Relaxed structures: K2PbSeTe

In K2PbSeTe, a fraction x of the Pb atoms was replaced by Sn. Every composition used one cell of 10 atoms with 2 of these sites, and the atoms and the lattice relaxed.

K2PbSeTe (P21/m), relaxed in PBEsol (VASP):
{"group": "P2_1/m", "cell": {"a": 9.374, "b": 4.516, "c": 9.699, "beta": 102.46}, "sites": [["K", "2e", 0.1393, 0.75, 0.3971], ["K", "2e", 0.2985, 0.75, 0.8945], ["Pb", "2e", 0.4892, 0.25, 0.6283], ["Se", "2e", 0.2099, 0.25, 0.6532], ["Te", "2e", 0.3503, 0.25, 0.1854]]}

K4SnPbSe2Te2 (Pm), relaxed in HSE06 (VASP):
{"group": "Pm", "cell": {"a": 9.36, "b": 4.526, "c": 9.919, "beta": 102.94}, "sites": [["K", "1a", 0.7042, 0, 0.1014], ["K", "1a", 0.8604, 0, 0.6074], ["K", "1b", 0.1377, 0.5, 0.4041], ["K", "1b", 0.3009, 0.5, 0.8919], ["Pb", "1a", 0.4915, 0, 0.6258], ["Se", "1a", 0.2119, 0, 0.6532], ["Se", "1b", 0.7759, 0.5, 0.3471], ["Sn", "1b", 0.5066, 0.5, 0.3666], ["Te", "1a", 0.3572, 0, 0.1888], ["Te", "1b", 0.6537, 0.5, 0.8138]]}

K4SnPbSe2Te2 (Pm), relaxed in PBEsol (VASP):
{"group": "Pm", "cell": {"a": 9.277, "b": 4.466, "c": 9.696, "beta": 102.31}, "sites": [["K", "1a", 0.7032, 0, 0.1026], ["K", "1a", 0.8606, 0, 0.6108], ["K", "1b", 0.1376, 0.5, 0.399], ["K", "1b", 0.3017, 0.5, 0.8918], ["Pb", "1a", 0.491, 0, 0.6214], ["Se", "1a", 0.2093, 0, 0.6512], ["Se", "1b", 0.7796, 0.5, 0.3495], ["Sn", "1b", 0.5074, 0.5, 0.3709], ["Te", "1a", 0.3547, 0, 0.1885], ["Te", "1b", 0.6549, 0.5, 0.8144]]}

K4SnPbSe2Te2 (Pm), relaxed in r2SCAN (VASP):
{"group": "Pm", "cell": {"a": 9.305, "b": 4.525, "c": 9.848, "beta": 102.71}, "sites": [["K", "1a", 0.706, 0, 0.1026], ["K", "1a", 0.8607, 0, 0.6107], ["K", "1b", 0.1369, 0.5, 0.4], ["K", "1b", 0.2994, 0.5, 0.8913], ["Pb", "1a", 0.4929, 0, 0.6248], ["Se", "1a", 0.2107, 0, 0.6511], ["Se", "1b", 0.7772, 0.5, 0.3493], ["Sn", "1b", 0.5054, 0.5, 0.3672], ["Te", "1a", 0.3541, 0, 0.1861], ["Te", "1b", 0.6566, 0.5, 0.8169]]}

K2SnSeTe (P21/m), relaxed in HSE06 (VASP):
{"group": "P2_1/m", "cell": {"a": 9.251, "b": 4.485, "c": 9.85, "beta": 102.59}, "sites": [["K", "2e", 0.1376, 0.75, 0.3953], ["K", "2e", 0.2994, 0.75, 0.8964], ["Se", "2e", 0.2233, 0.25, 0.6509], ["Sn", "2e", 0.4948, 0.25, 0.6245], ["Te", "2e", 0.3516, 0.25, 0.191]]}

K2SnSeTe (P21/m), relaxed in PBEsol (VASP):
{"group": "P2_1/m", "cell": {"a": 9.177, "b": 4.42, "c": 9.643, "beta": 101.98}, "sites": [["K", "2e", 0.1364, 0.75, 0.391], ["K", "2e", 0.3002, 0.75, 0.8952], ["Se", "2e", 0.2204, 0.25, 0.6481], ["Sn", "2e", 0.4945, 0.25, 0.62], ["Te", "2e", 0.3495, 0.25, 0.1904]]}

K2SnSeTe (P21/m), relaxed in r2SCAN (VASP):
{"group": "P2_1/m", "cell": {"a": 9.205, "b": 4.478, "c": 9.781, "beta": 102.42}, "sites": [["K", "2e", 0.1359, 0.75, 0.3913], ["K", "2e", 0.2981, 0.75, 0.8953], ["Se", "2e", 0.2224, 0.25, 0.6483], ["Sn", "2e", 0.4958, 0.25, 0.6228], ["Te", "2e", 0.3485, 0.25, 0.1884]]}

K2SnSeTe (P21/m), relaxed in r2SCAN-L (VASP):
{"group": "P2_1/m", "cell": {"a": 9.189, "b": 4.472, "c": 9.742, "beta": 102.25}, "sites": [["K", "2e", 0.1377, 0.75, 0.3919], ["K", "2e", 0.2974, 0.75, 0.8952], ["Se", "2e", 0.2192, 0.25, 0.6492], ["Sn", "2e", 0.4943, 0.25, 0.6244], ["Te", "2e", 0.3484, 0.25, 0.1866]]}
